Relaxed structures: MgGeO3

In MgGeO3, every Ge atom was replaced by Si or Sn. Each began in the structure of MgGeO3, and the atoms and the lattice relaxed within its symmetry.

MgGeO3 (R3m), unstable to distortion according to a learned potential, relaxed in LDA (SIESTA):
{"group": "R3m", "cell": {"a": 3.086, "c": 21.088}, "sites": [["Ge", "3a", 0, 0, 0.4025], ["Mg", "3a", 0, 0, 0.5718], ["O", "3a", 0, 0, 0.0281], ["O", "3a", 0, 0, 0.2465], ["O", "3a", 0, 0, 0.7802]]}

MgSiO3 (R3m), unstable to distortion according to a learned potential, relaxed in LDA (SIESTA):
{"group": "R3m", "cell": {"a": 2.914, "c": 20.688}, "sites": [["Mg", "3a", 0, 0, 0.4149], ["O", "3a", 0, 0, 0.2216], ["O", "3a", 0, 0, 0.7749], ["O", "3a", 0, 0, 0.9685], ["Si", "3a", 0, 0, 0.5909]]}

MgSnO3 (R3m), relaxed in rev-vdW-DF2 (VASP):
{"group": "R3m", "cell": {"a": 3.268, "c": 22.632}, "sites": [["Mg", "3a", 0, 0, 0.5769], ["O", "3a", 0, 0, 0.0257], ["O", "3a", 0, 0, 0.2441], ["O", "3a", 0, 0, 0.78], ["Sn", "3a", 0, 0, 0.4024]]}

MgSnO3 (R3m), relaxed in LDA (SIESTA):
{"group": "R3m", "cell": {"a": 3.252, "c": 21.081}, "sites": [["Mg", "3a", 0, 0, 0.5773], ["O", "3a", 0, 0, 0.0223], ["O", "3a", 0, 0, 0.2462], ["O", "3a", 0, 0, 0.7821], ["Sn", "3a", 0, 0, 0.4011]]}

MgSnO3 (R3m), held on the lattice of MgGeO3, relaxed in rev-vdW-DF2 (VASP):
{"group": "R3m", "cell": {"a": 3.11, "c": 22.722}, "sites": [["Mg", "3a", 0, 0, 0.4255], ["O", "3a", 0, 0, 0.2155], ["O", "3a", 0, 0, 0.7584], ["O", "3a", 0, 0, 0.9756], ["Sn", "3a", 0, 0, 0.5958]]}

MgSnO3 (R3m), held on the lattice of MgGeO3, relaxed in LDA (SIESTA):
{"group": "R3m", "cell": {"a": 3.09, "c": 21.257}, "sites": [["Mg", "3a", 0, 0, 0.5755], ["O", "3a", 0, 0, 0.0212], ["O", "3a", 0, 0, 0.2405], ["O", "3a", 0, 0, 0.7875], ["Sn", "3a", 0, 0, 0.4043]]}
